Relaxed structures: Ag2SbBS4

One point defect at a time was put into Ag2SbBS4: B vacancy; B-on-S antisite (site 1 of 3). The perfect cell has 32 atoms. Its lattice was held, and the atoms relaxed.

Ag2SbBS4 (Pmn21), relaxed in r2SCAN+D3(BJ):
{"group": "Pmn2_1", "cell": {"a": 8.424, "b": 6.364, "c": 5.979}, "sites": [["Ag", "4b", 0.2464, 0.8122, 0.4978], ["B", "2a", 0, 0.6536, 0.9894], ["S", "2a", 0, 0.3676, 0.8787], ["S", "2a", 0, 0.6483, 0.3209], ["S", "4b", 0.1875, 0.7998, 0.9062], ["Sb", "2a", 0, 0.2834, 0.465]]}

A neutral B vacancy in Ag2SbBS4 (Pmn21), 32-atom cell, relaxed in r2SCAN:
31
Lattice="0 -6.4306 6.0179 0 6.4306 6.0179 -8.4642 0 -6.0179" pbc="T T T"
Ag -6.36 1.254 -3.045
S -5.801 -1.225 -2.425
Ag -6.504 -1.595 -0.102
Ag -2.289 -1.17 0.13
Sb -4.238 1.847 0.249
S -6.507 -5.125 0.462
S -1.957 1.305 0.462
S -7.41 0.983 0.646
S -4.323 -2.233 1.117
S -4.141 4.198 1.117
Ag -6.344 1.296 3.006
Ag -2.104 1.254 2.973
B -4.261 -2.164 3.098
B -4.203 4.267 3.098
Sb 0 -1.932 3.154
S -5.788 -1.18 3.637
S -2.663 -1.225 3.593
S -2.676 5.251 3.637
S -4.245 -3.984 3.751
S -4.22 2.446 3.751
S 0 -4.142 3.941
S 0 2.352 4.015
Ag -1.96 -1.595 5.916
B 0 2.396 5.908
Ag -6.175 -1.17 6.148
Sb -4.226 1.847 6.267
S 0 4.143 6.599
S -1.054 0.983 6.664
S 0 -2.48 7.069
Ag -2.12 1.296 9.024
Sb 0 -1.661 9.301

A neutral B vacancy in Ag2SbBS4 (Pmn21), 32-atom cell, relaxed in PBEsol:
31
Lattice="0 -6.2983 5.9592 0 6.2983 5.9592 -8.3857 0 -5.9592" pbc="T T T"
Ag -6.245 1.169 -3.037
S -5.776 -1.224 -2.355
Ag -6.473 -1.279 0.025
Ag -2.223 -1.123 0.171
Sb -4.074 1.808 0.265
S -6.672 -4.974 0.499
S -6.866 1.159 0.494
S -1.713 1.325 0.499
S -4.297 -2.123 1.118
S -4.088 4.175 1.118
Ag -6.284 1.25 2.866
Ag -2.14 1.169 2.922
B -4.211 -2.121 3.085
Sb 0 -2.002 3.124
B -4.175 4.177 3.085
S -2.61 -1.224 3.605
S -4.18 -3.947 3.688
S -5.729 -1.148 3.666
S -4.206 2.351 3.688
S -2.656 5.15 3.666
S 0 2.132 3.947
B 0 2.147 5.893
Ag -1.913 -1.279 5.984
Ag -6.162 -1.123 6.131
Sb -4.312 1.808 6.224
S -1.52 1.159 6.453
S 0 3.985 6.509
S 0 -2.5 6.894
Ag -2.101 1.25 8.825
Sb 0 -1.748 9.189
S 0 2.052 9.87

A neutral B vacancy in Ag2SbBS4 (Pmn21), 32-atom cell, relaxed in r2SCAN+D3(BJ):
31
Lattice="0 -6.3642 5.9793 0 6.3642 5.9793 -8.4243 0 -5.9793" pbc="T T T"
Ag -6.356 1.247 -3.033
S -5.771 -1.209 -2.411
Ag -6.476 -1.587 -0.1
Ag -2.278 -1.166 0.129
Sb -4.212 1.79 0.253
S -6.504 -5.067 0.448
S -1.92 1.297 0.448
S -7.371 0.966 0.644
S -4.3 -2.221 1.101
S -4.124 4.143 1.101
Ag -2.068 1.247 2.946
Ag -6.317 1.302 2.975
B -4.245 -2.149 3.073
B -4.179 4.215 3.073
Sb 0 -1.875 3.159
S -5.764 -1.162 3.608
S -2.653 -1.209 3.569
S -2.66 5.202 3.608
S -4.236 -3.961 3.726
S -4.188 2.403 3.726
S 0 -4.089 3.929
S 0 2.344 3.993
Ag -1.949 -1.587 5.879
B 0 2.38 5.879
Ag -6.146 -1.166 6.108
Sb -4.213 1.79 6.232
S -1.053 0.966 6.624
S 0 4.119 6.571
S 0 -2.463 7.034
Ag -2.107 1.302 8.954
Sb 0 -1.608 9.253

A neutral B-on-S antisite (site 1 of 3) in Ag2SbBS4 (Pmn21), 32-atom cell, spin-polarized, relaxed in r2SCAN:
32
Lattice="0 -6.4306 6.0179 0 6.4306 6.0179 -8.4642 0 -6.0179" pbc="T T T"
Ag -6.403 1.12 -2.966
S -5.821 -1.33 -2.398
Ag -6.927 -1.196 0.04
Ag -2.22 -1.192 0.076
Sb -4.167 1.908 0.18
S -6.88 -5.066 0.569
S -6.883 1.321 0.561
S -1.584 1.365 0.569
S -4.397 -2.197 1.067
Ag -6.338 1.181 3.002
B -4.262 -2.209 3.071
Ag -2.061 1.12 3.051
B -4.203 4.222 3.071
Sb 0 -1.882 3.225
S -5.819 -1.279 3.613
S -2.643 -1.33 3.62
S -2.645 5.152 3.613
S -4.255 -4.048 3.71
S -4.209 2.383 3.71
S 0 -4.221 4.033
S 0 2.259 4.099
B 0 -4.123 5.98
Ag -6.245 -1.192 6.094
Ag -1.537 -1.196 6.058
B 0 2.254 6.073
Sb -4.297 1.908 6.198
S -1.581 1.321 6.579
S 0 4.094 6.728
B 0 -2.668 6.847
S -4.067 -2.197 7.085
Ag -2.126 1.181 9.02
Sb 0 -1.892 9.07

A neutral B-on-S antisite (site 1 of 3) in Ag2SbBS4 (Pmn21), 32-atom cell, spin-polarized, relaxed in PBEsol:
32
Lattice="0 -6.2983 5.9592 0 6.2983 5.9592 -8.3857 0 -5.9592" pbc="T T T"
Ag -6.344 1.119 -2.948
S -5.764 -1.272 -2.345
Ag -6.884 -1.191 0.025
Ag -2.211 -1.19 0.086
Sb -4.158 1.856 0.205
S -6.804 -5.008 0.576
S -6.813 1.28 0.568
S -1.582 1.29 0.576
S -4.373 -2.083 1.057
B -4.233 -2.137 3.033
Ag -2.042 1.119 3.011
Ag -6.26 1.194 2.964
B -4.153 4.161 3.033
Sb 0 -1.825 3.259
S -4.228 -3.97 3.644
S -2.622 -1.272 3.614
S -5.782 -1.219 3.602
S -4.158 2.328 3.644
S -2.604 5.079 3.602
S 0 2.156 4.052
B 0 -4.116 5.901
Ag -6.175 -1.19 6.045
Ag -1.502 -1.191 5.984
B 0 2.217 6.005
Sb -4.228 1.856 6.164
S -1.573 1.28 6.527
S 0 4.04 6.638
B 0 -2.65 6.744
S -4.013 -2.083 7.016
Sb 0 -1.851 8.948
Ag -2.126 1.194 8.924
S 0 2.082 9.935

A neutral B-on-S antisite (site 1 of 3) in Ag2SbBS4 (Pmn21), 32-atom cell, spin-polarized, relaxed in r2SCAN+D3(BJ):
32
Lattice="0 -6.3642 5.9793 0 6.3642 5.9793 -8.4243 0 -5.9793" pbc="T T T"
Ag -6.387 1.12 -2.953
S -5.79 -1.314 -2.385
Ag -6.833 -1.211 0.049
Ag -2.222 -1.191 0.086
Sb -4.148 1.848 0.184
S -6.848 -5.019 0.559
S -6.85 1.302 0.553
S -1.576 1.345 0.559
S -4.386 -2.186 1.053
B -4.247 -2.194 3.049
Ag -2.037 1.12 3.027
Ag -6.319 1.185 2.983
B -4.177 4.17 3.049
Sb 0 -1.822 3.211
S -5.794 -1.261 3.594
S -2.635 -1.314 3.595
S -2.63 5.103 3.594
S -4.24 -4.026 3.684
S -4.184 2.338 3.684
S 0 -4.161 4.002
S 0 2.255 4.066
B 0 -4.066 5.943
Ag -1.591 -1.211 6.028
B 0 2.239 6.03
Ag -6.202 -1.191 6.065
Sb -4.276 1.848 6.163
S -1.575 1.302 6.532
S 0 4.07 6.686
B 0 -2.616 6.812
S -4.038 -2.186 7.033
Sb 0 -1.826 9.015
Ag -2.106 1.185 8.963
